Relaxed structures: CdSbS2Cl

In CdSbS2Cl, every S atom was replaced by O, Se or Te. Each began in the structure of CdSbS2Cl, and the atoms and the lattice relaxed within its symmetry.

CdSbS2Cl (C2/m), relaxed in PBEsol (our DFT code):
{"group": "C2/m", "cell": {"a": 12.707, "b": 3.876, "c": 9.354, "beta": 90.29}, "sites": [["Cd", "2a", 0, 0, 0], ["Cd", "2c", 0, 0, 0.5], ["Cl", "4i", 0.1298, 0.5, 0.0777], ["S", "4i", 0.0886, 0, 0.7465], ["S", "4i", 0.1462, 0.5, 0.448], ["Sb", "4i", 0.2233, 0.5, 0.6958]]}

CdSbS2Cl (C2/m), relaxed in r2SCAN (our DFT code):
{"group": "C2/m", "cell": {"a": 12.924, "b": 3.896, "c": 9.644, "beta": 90.02}, "sites": [["Cd", "2a", 0, 0, 0], ["Cd", "2c", 0, 0, 0.5], ["Cl", "4i", 0.1261, 0.5, 0.9246], ["S", "4i", 0.0874, 0, 0.2555], ["S", "4i", 0.1449, 0.5, 0.5488], ["Sb", "4i", 0.2167, 0.5, 0.3094]]}

CdSbS2Cl (C2/m), relaxed in SOGGA (VASP):
{"group": "C2/m", "cell": {"a": 12.618, "b": 3.86, "c": 9.304, "beta": 90.39}, "sites": [["Cd", "2a", 0, 0, 0], ["Cd", "2c", 0, 0, 0.5], ["Cl", "4i", 0.1316, 0.5, 0.0782], ["S", "4i", 0.0892, 0, 0.747], ["S", "4i", 0.1468, 0.5, 0.4479], ["Sb", "4i", 0.2252, 0.5, 0.6971]]}

CdSbS2Cl (C2/m), relaxed in r2SCAN+D3(BJ)-ATM (our DFT code):
{"group": "C2/m", "cell": {"a": 12.788, "b": 3.888, "c": 9.536, "beta": 90.1}, "sites": [["Cd", "2a", 0, 0, 0], ["Cd", "2c", 0, 0, 0.5], ["Cl", "4i", 0.1285, 0.5, 0.0757], ["S", "4i", 0.0877, 0, 0.7458], ["S", "4i", 0.1453, 0.5, 0.4504], ["Sb", "4i", 0.2189, 0.5, 0.693]]}

CdSbS2Cl (C2/m), relaxed in HSE12 (our DFT code):
{"group": "C2/m", "cell": {"a": 13.004, "b": 3.867, "c": 9.782, "beta": 90.03}, "sites": [["Cd", "2a", 0, 0, 0], ["Cd", "2c", 0, 0, 0.5], ["Cl", "4i", 0.1229, 0.5, 0.0765], ["S", "4i", 0.0884, 0, 0.7428], ["S", "4i", 0.1444, 0.5, 0.4546], ["Sb", "4i", 0.2138, 0.5, 0.6879]]}

CdSbO2Cl (C2/m), relaxed in PBEsol (our DFT code):
{"group": "C2/m", "cell": {"a": 11.443, "b": 3.493, "c": 8.486, "beta": 97.0}, "sites": [["Cd", "2a", 0, 0, 0], ["Cd", "2c", 0, 0, 0.5], ["Cl", "4i", 0.1363, 0.5, 0.9122], ["O", "4i", 0.0946, 0, 0.2714], ["O", "4i", 0.1449, 0.5, 0.526], ["Sb", "4i", 0.2036, 0.5, 0.3143]]}

CdSbO2Cl (C2/m), relaxed in r2SCAN (our DFT code):
{"group": "C2/m", "cell": {"a": 11.73, "b": 3.506, "c": 8.689, "beta": 96.86}, "sites": [["Cd", "2a", 0, 0, 0], ["Cd", "2c", 0, 0, 0.5], ["Cl", "4i", 0.1334, 0.5, 0.9108], ["O", "4i", 0.0952, 0, 0.2643], ["O", "4i", 0.1347, 0.5, 0.5129], ["Sb", "4i", 0.1948, 0.5, 0.3126]]}

CdSbO2Cl (C2/m), relaxed in SOGGA (VASP):
{"group": "C2/m", "cell": {"a": 11.382, "b": 3.478, "c": 8.434, "beta": 97.41}, "sites": [["Cd", "2a", 0, 0, 0], ["Cd", "2c", 0, 0, 0.5], ["Cl", "4i", 0.1367, 0.5, 0.9102], ["O", "4i", 0.0951, 0, 0.2731], ["O", "4i", 0.1485, 0.5, 0.5289], ["Sb", "4i", 0.2065, 0.5, 0.3142]]}

CdSbO2Cl (C2/m), relaxed in r2SCAN+D3(BJ)-ATM (our DFT code):
{"group": "C2/m", "cell": {"a": 11.581, "b": 3.501, "c": 8.61, "beta": 97.17}, "sites": [["Cd", "2a", 0, 0, 0], ["Cd", "2c", 0, 0, 0.5], ["Cl", "4i", 0.1339, 0.5, 0.9092], ["O", "4i", 0.0952, 0, 0.2662], ["O", "4i", 0.138, 0.5, 0.5163], ["Sb", "4i", 0.1976, 0.5, 0.3129]]}

CdSbSe2Cl (C2/m), relaxed in PBEsol (our DFT code):
{"group": "C2/m", "cell": {"a": 13.28, "b": 3.988, "c": 9.726, "beta": 92.91}, "sites": [["Cd", "2a", 0, 0, 0], ["Cd", "2c", 0, 0, 0.5], ["Cl", "4i", 0.1188, 0.5, 0.0883], ["Sb", "4i", 0.2271, 0.5, 0.6954], ["Se", "4i", 0.0924, 0, 0.7519], ["Se", "4i", 0.1433, 0.5, 0.4441]]}

CdSbSe2Cl (C2/m), relaxed in r2SCAN (our DFT code):
{"group": "C2/m", "cell": {"a": 13.511, "b": 4.007, "c": 10.02, "beta": 92.31}, "sites": [["Cd", "2a", 0, 0, 0], ["Cd", "2c", 0, 0, 0.5], ["Cl", "4i", 0.1163, 0.5, 0.084], ["Sb", "4i", 0.2197, 0.5, 0.6905], ["Se", "4i", 0.0902, 0, 0.7497], ["Se", "4i", 0.1423, 0.5, 0.4467]]}

CdSbSe2Cl (C2/m), relaxed in SOGGA (VASP):
{"group": "C2/m", "cell": {"a": 13.178, "b": 3.974, "c": 9.674, "beta": 93.03}, "sites": [["Cd", "2a", 0, 0, 0], ["Cd", "2c", 0, 0, 0.5], ["Cl", "4i", 0.1205, 0.5, 0.0888], ["Sb", "4i", 0.2293, 0.5, 0.6969], ["Se", "4i", 0.0929, 0, 0.7525], ["Se", "4i", 0.1439, 0.5, 0.4441]]}

CdSbSe2Cl (C2/m), relaxed in r2SCAN+D3(BJ)-ATM (our DFT code):
{"group": "C2/m", "cell": {"a": 13.345, "b": 4.001, "c": 9.888, "beta": 92.52}, "sites": [["Cd", "2a", 0, 0, 0], ["Cd", "2c", 0, 0, 0.5], ["Cl", "4i", 0.1193, 0.5, 0.0836], ["Sb", "4i", 0.2224, 0.5, 0.6934], ["Se", "4i", 0.0907, 0, 0.7512], ["Se", "4i", 0.1427, 0.5, 0.4459]]}

CdSbTe2Cl (C2/m), relaxed in PBEsol (our DFT code):
{"group": "C2/m", "cell": {"a": 14.355, "b": 4.197, "c": 10.095, "beta": 95.88}, "sites": [["Cd", "2a", 0, 0, 0], ["Cd", "2c", 0, 0, 0.5], ["Cl", "4i", 0.104, 0.5, 0.0992], ["Sb", "4i", 0.2322, 0.5, 0.6972], ["Te", "4i", 0.0976, 0, 0.76], ["Te", "4i", 0.1413, 0.5, 0.4351]]}

CdSbTe2Cl (C2/m), relaxed in r2SCAN (our DFT code):
{"group": "C2/m", "cell": {"a": 14.586, "b": 4.22, "c": 10.442, "beta": 95.26}, "sites": [["Cd", "2a", 0, 0, 0], ["Cd", "2c", 0, 0, 0.5], ["Cl", "4i", 0.1018, 0.5, 0.0949], ["Sb", "4i", 0.2251, 0.5, 0.6923], ["Te", "4i", 0.0956, 0, 0.7579], ["Te", "4i", 0.1403, 0.5, 0.438]]}

CdSbTe2Cl (C2/m), relaxed in SOGGA (VASP):
{"group": "C2/m", "cell": {"a": 14.224, "b": 4.178, "c": 10.05, "beta": 96.16}, "sites": [["Cd", "2a", 0, 0, 0], ["Cd", "2c", 0, 0, 0.5], ["Cl", "4i", 0.1055, 0.5, 0.1001], ["Sb", "4i", 0.2346, 0.5, 0.6991], ["Te", "4i", 0.0982, 0, 0.7608], ["Te", "4i", 0.1416, 0.5, 0.4359]]}

CdSbTe2Cl (C2/m), relaxed in r2SCAN+D3(BJ)-ATM (our DFT code):
{"group": "C2/m", "cell": {"a": 14.398, "b": 4.214, "c": 10.304, "beta": 95.83}, "sites": [["Cd", "2a", 0, 0, 0], ["Cd", "2c", 0, 0, 0.5], ["Cl", "4i", 0.1047, 0.5, 0.095], ["Sb", "4i", 0.2285, 0.5, 0.6955], ["Te", "4i", 0.0972, 0, 0.7604], ["Te", "4i", 0.1403, 0.5, 0.4375]]}

CdSbTe2Cl (C2/m), relaxed in HSE12 (our DFT code):
{"group": "C2/m", "cell": {"a": 14.613, "b": 4.18, "c": 10.593, "beta": 94.74}, "sites": [["Cd", "2a", 0, 0, 0], ["Cd", "2c", 0, 0, 0.5], ["Cl", "4i", 0.099, 0.5, 0.0957], ["Sb", "4i", 0.2212, 0.5, 0.6904], ["Te", "4i", 0.0946, 0, 0.7556], ["Te", "4i", 0.1407, 0.5, 0.4418]]}

CdSbSe2Cl (C2/m), held on the lattice of CdSbS2Cl, relaxed in HSE06 (our DFT code):
{"group": "C2/m", "cell": {"a": 13.023, "b": 3.877, "c": 9.775, "beta": 90.0}, "sites": [["Cd", "2a", 0, 0, 0], ["Cd", "2c", 0, 0, 0.5], ["Cl", "4i", 0.1272, 0.5, 0.0793], ["Sb", "4i", 0.2229, 0.5, 0.6998], ["Se", "4i", 0.0845, 0, 0.7509], ["Se", "4i", 0.1465, 0.5, 0.4507]]}

CdSbSe2Cl (C2/m), held on the lattice of CdSbS2Cl, relaxed in PBEsol (our DFT code):
{"group": "C2/m", "cell": {"a": 12.707, "b": 3.876, "c": 9.354, "beta": 90.3}, "sites": [["Cd", "2a", 0, 0, 0], ["Cd", "2c", 0, 0, 0.5], ["Cl", "4i", 0.1361, 0.5, 0.0775], ["Sb", "4i", 0.2324, 0.5, 0.7106], ["Se", "4i", 0.0863, 0, 0.7538], ["Se", "4i", 0.1466, 0.5, 0.4474]]}

CdSbSe2Cl (C2/m), held on the lattice of CdSbS2Cl, relaxed in r2SCAN (our DFT code):
{"group": "C2/m", "cell": {"a": 12.925, "b": 3.896, "c": 9.649, "beta": 90.04}, "sites": [["Cd", "2a", 0, 0, 0], ["Cd", "2c", 0, 0, 0.5], ["Cl", "4i", 0.1307, 0.5, 0.9236], ["Sb", "4i", 0.225, 0.5, 0.2972], ["Se", "4i", 0.0839, 0, 0.2482], ["Se", "4i", 0.1461, 0.5, 0.552]]}

CdSbSe2Cl (C2/m), held on the lattice of CdSbS2Cl, relaxed in SOGGA (VASP):
{"group": "C2/m", "cell": {"a": 12.617, "b": 3.861, "c": 9.304, "beta": 90.38}, "sites": [["Cd", "2a", 0, 0, 0], ["Cd", "2c", 0, 0, 0.5], ["Cl", "4i", 0.1384, 0.5, 0.077], ["Sb", "4i", 0.2347, 0.5, 0.7126], ["Se", "4i", 0.087, 0, 0.7541], ["Se", "4i", 0.1473, 0.5, 0.4477]]}

CdSbSe2Cl (C2/m), held on the lattice of CdSbS2Cl, relaxed in r2SCAN+D3(BJ)-ATM (our DFT code):
{"group": "C2/m", "cell": {"a": 12.788, "b": 3.888, "c": 9.536, "beta": 90.11}, "sites": [["Cd", "2a", 0, 0, 0], ["Cd", "2c", 0, 0, 0.5], ["Cl", "4i", 0.1334, 0.5, 0.0757], ["Sb", "4i", 0.2273, 0.5, 0.7055], ["Se", "4i", 0.0844, 0, 0.7526], ["Se", "4i", 0.1462, 0.5, 0.4474]]}
